Relaxed structures: SrPbTi2O6

A uniaxial stress strained SrPbTi2O6 along [100]. Positive strain is tensile. Indices refer to the conventional cell of the ordered crystal (I4mm). On the tetragonal axes of the simpler crystal in which Sr and Pb aren't told apart, [100] is of the type <110>. The atoms and the rest of the lattice relaxed, so that the only stress is the imposed one.

SrPbTi2O6 (I4mm), relaxed in PBE (Quantum ESPRESSO):
{"group": "I4mm", "cell": {"a": 5.489, "c": 8.719}, "sites": [["O", "4b", 0, 0.5, 0.2627], ["O", "8c", 0.2483, 0.2483, 0.5161], ["Pb", "2a", 0, 0, 0.3325], ["Sr", "2a", 0, 0, 0.8198], ["Ti", "4b", 0, 0.5, 0.0591]]}

SrPbTi2O6 (I4mm), -1.5% uniaxial strain along [100], relaxed in PBE (Quantum ESPRESSO):
{"group": "Imm2", "cell": {"a": 5.405, "b": 5.437, "c": 9.198}, "sites": [["O", "2a", 0, 0, 0.2446], ["O", "2a", 0, 0, 0.7446], ["O", "8e", 0.2488, 0.2512, 0.9868], ["Pb", "2b", 0, 0.5, 0.1592], ["Sr", "2b", 0, 0.5, 0.671], ["Ti", "2a", 0, 0, 0.4366], ["Ti", "2a", 0, 0, 0.9366]]}

SrPbTi2O6 (I4mm), -0.75% uniaxial strain along [100], relaxed in PBE (Quantum ESPRESSO):
{"group": "Imm2", "cell": {"a": 5.446, "b": 5.454, "c": 9.02}, "sites": [["O", "2a", 0, 0, 0.2421], ["O", "2a", 0, 0, 0.7421], ["O", "8e", 0.2486, 0.2514, 0.9859], ["Pb", "2b", 0, 0.5, 0.1618], ["Sr", "2b", 0, 0.5, 0.674], ["Ti", "2a", 0, 0, 0.4381], ["Ti", "2a", 0, 0, 0.9381]]}

SrPbTi2O6 (I4mm), +0.75% uniaxial strain along [100], relaxed in PBE (Quantum ESPRESSO):
{"group": "Imm2", "cell": {"a": 5.514, "b": 5.529, "c": 8.51}, "sites": [["O", "2a", 0, 0, 0.2662], ["O", "2a", 0, 0, 0.7662], ["O", "8e", 0.2481, 0.252, 0.5178], ["Pb", "2b", 0, 0.5, 0.3282], ["Sr", "2b", 0, 0.5, 0.8149], ["Ti", "2a", 0, 0, 0.0566], ["Ti", "2a", 0, 0, 0.5566]]}

SrPbTi2O6 (I4mm), +1.5% uniaxial strain along [100], relaxed in PBE (Quantum ESPRESSO):
{"group": "Imm2", "cell": {"a": 5.527, "b": 5.57, "c": 8.368}, "sites": [["O", "2a", 0, 0, 0.2687], ["O", "2a", 0, 0, 0.7687], ["O", "8e", 0.2479, 0.2521, 0.5192], ["Pb", "2b", 0, 0.5, 0.3251], ["Sr", "2b", 0, 0.5, 0.8114], ["Ti", "2a", 0, 0, 0.0547], ["Ti", "2a", 0, 0, 0.5547]]}

SrPbTi2O6 (I4mm), +1.5% uniaxial strain along [100], other dimensions held, relaxed in PBE (Quantum ESPRESSO):
{"group": "Imm2", "cell": {"a": 5.487, "b": 5.57, "c": 8.734}, "sites": [["O", "2a", 0, 0, 0.2615], ["O", "2a", 0, 0, 0.7615], ["O", "8e", 0.2482, 0.2518, 0.5158], ["Pb", "2b", 0, 0.5, 0.3349], ["Sr", "2b", 0, 0.5, 0.8212], ["Ti", "2a", 0, 0, 0.0588], ["Ti", "2a", 0, 0, 0.5588]]}
